Crystal record: NaTiSe2 (C2/c)

This crystal was derived from RbTiSe2 (C2/c) by replacing Rb by Na.

VASP relaxed the cell in r2SCAN, with PBE PAW potentials (Na_pv, Ti_sv, Se), a 450 eV cutoff, Gaussian smearing of 0.02 eV. That geometry also served for the hybrid HSE06 (VASP). A copy was also relaxed with PBEsol (VASP).

Computing times, on virtual CPUs of a shared Intel Xeon server
Method | k-points | One run
r2SCAN (VASP) | 5×5×5 | not given
PBEsol (VASP) | 5×5×5 | not given
LAK (VASP) | 5×5×5 | not given
HSE06 (VASP) | 3×3×3 | not given
PBEsol+DMFT (w2dynamics) | 6×6×6 | 7.8 min on 8 CPUs
One run is the wall time to compute the 8-atom cell from scratch, at fixed geometry with those k-points, plus any analysis of its bands, orbitals and charges, which differs between methods. DMFT's k-points and times are for primitive cells, which can have fewer atoms, and one run covers its bands and all the iterations of its loop.

The cell's proportions changed by 67% as it relaxed. Bulk NaTiSe2 was computed with parallel spins. At its relaxed geometry under PBEsol, the lower of two antiparallel starts ends about 20 meV per magnetic atom higher, and no other order was tried.

The crystal is monoclinic (C2/c). Its primitive cell in extended XYZ format, in Å:
8
Lattice="4.0218 -4.3295 -0.3852 4.0218 4.3295 -0.3852 -3.0645 0 5.679" pbc="T T T"
Ti 3.256 0.379 1.035
Ti 1.723 -0.379 3.874
Se 5.169 -1.115 0.587
Se -0.19 1.115 4.322
Se 1.342 -1.115 1.482
Se 3.637 1.115 3.426
Na 3.256 -3.329 1.035
Na 1.723 3.329 3.874

Property | r2SCAN | HSE06 | PBEsol
Band gap (eV) | 0.29 | 1.08 | 0.00
Formation energy (eV/atom) | −1.301 | n/a | −1.052
Spin moment per atom (μB) | 0.25 | 0.25 | 0.25
Volume per atom (Å³) | 23.44 | n/a | 21.23

The r2SCAN gap is so narrow that the bands may be crossed or inverted. The machine-learned potential PET-OMat-S disagrees on the volume per atom, giving 25.76 Å³. r2SCAN-L in the program VASP has no result, as it failed a test of convergence. Dynamical mean-field theory (PBEsol+DMFT in w2dynamics; U = 3.7 eV and J = 0.57 eV on Ti d; a static U of 3 eV on Se p) describes the paramagnet at 600 K. Such results depend on U and J, and some true Mott insulators stay metals. The paramagnet is a metal whose quasiparticles are damped, so its mass enhancement is rough. It has a mass enhancement of 1.9 and unscreened d moments of up to 0.7 μB.

At 0 K, the machine-learned potential PET-OMat-S finds no imaginary vibration in a supercell of 64 atoms.